Computed properties of Al10N8AsP (C222)

Al10N8AsP was built from B5N4P (I-4m2; itself made from BN by substitution) by replacing 50% of the P by As in an ordered pattern, then replacing B by Al.

Method
Structure relaxed by r2SCAN in the program VASP. Relaxed separately: PBEsol (VASP) and the machine-learned potential PET-MAD-S 1.6.

Computing times, on virtual CPUs of a shared Intel Xeon server
Method | k-points | One run
r2SCAN (VASP) | 7×7×7 | not given
r2SCAN (GPAW) | 7×7×7 | 31 min on 8 CPUs
PBEsol (VASP) | 7×7×7 | not given
TPSS (VASP) | 7×7×7 | not given
HSE06 (VASP) | 4×4×4 | not given
PET-MAD-S 1.6 | n/a | under 1 s on 1 CPU
One run is the wall time to compute the 20-atom cell from scratch, at fixed geometry with those k-points, plus any analysis of its bands, orbitals and charges, which differs between methods.

The formation energy's elemental references include orthorhombic P. The density of states is a broadened average over interpolated bands, and can be 20% or more from the value at the Fermi level itself.

Structure
data_Al10N8AsP
_symmetry_space_group_name_H-M 'C222'
_symmetry_Int_Tables_number 21
_cell_length_a 4.602
_cell_length_b 22.885
_cell_length_c 4.602
_cell_angle_alpha 90
_cell_angle_beta 90
_cell_angle_gamma 90
loop_
_atom_site_label
_atom_site_fract_x
_atom_site_fract_y
_atom_site_fract_z
Al1 0.2436 0.5707 0.2564
Al2 0.2499 0.1607 0.2501
Al3 0.25 0.25 0.7499
N1 0 0.384 0
N2 0 0.116 0.5
N3 0 0.2053 0
N4 0 0.2946 0.5
As1 0 0 0
P1 0 0.5 0.5

Stability
At 0 K, PET-MAD-S 1.6 finds no imaginary vibration in a supercell of 80 atoms.

Properties
Formation energy (eV/atom): r2SCAN gives −1.257, PBEsol gives −1.114, PET-MAD-S 1.6 gives −1.263
Volume per atom (Å³): r2SCAN gives 12.12, PBEsol gives 12.16, PET-MAD-S 1.6 gives 12.14
Bulk modulus (GPa): PET-MAD-S 1.6 gives 161
Density of states within 0.4 eV of E_F (states/eV per atom): r2SCAN gives 0.08, PBEsol gives 0.11

It has no band gap in r2SCAN.